Mg3SiTe (Pmmm)

This crystal was modelled from Zn3CSe (Cmme; itself made from Zn3P2 by substitution) by replacing Se by Te, then replacing C by Si, then replacing Zn by Mg.

We optimised the atoms and lattice with plane-wave LDA in VASP, keeping the symmetry. For comparison we relaxed it with the machine-learned potential MACE-MPA-0.

Computing times, on virtual CPUs of a shared server
Method | k-points | One run
LDA (VASP) | 9×8×6 | 58 s on 1 CPU
revTPSS (VASP) | 9×8×6 | 11 min on 1 CPU
MACE-MPA-0 | n/a | under 1 s on 1 CPU
One run is the wall time to compute the 5-atom cell from scratch, at fixed geometry with those k-points, plus any analysis of its bands, orbitals and charges, which differs between methods.

A machine-learned potential finds that this structure, once disturbed, distorts and gains at least 102 meV per atom.

Method | Formation energy (eV/atom) | Volume per atom (Å³) | Bulk modulus (GPa) | Highest TO phonon at Γ (cm⁻¹)
LDA | −0.168 | 25.82 | n/a | 511
MACE-MPA-0 | −0.175 | 26.96 | 39 | 472

It has no band gap in LDA.

At 0 K, LDA finds it unstable, with imaginary vibration at the zone centre (down to 152i cm⁻¹).

The crystal is orthorhombic (Pmmm). Its primitive cell in POSCAR format:
Mg3SiTe
1.0
4.238 0 0
0 4.8888 0
0 0 6.2315
Si Mg Te
1 3 1
Direct
0 0 0
0 0.5 0
0.5 0 0.2459
0.5 0 0.7541
0.5 0.5 0.5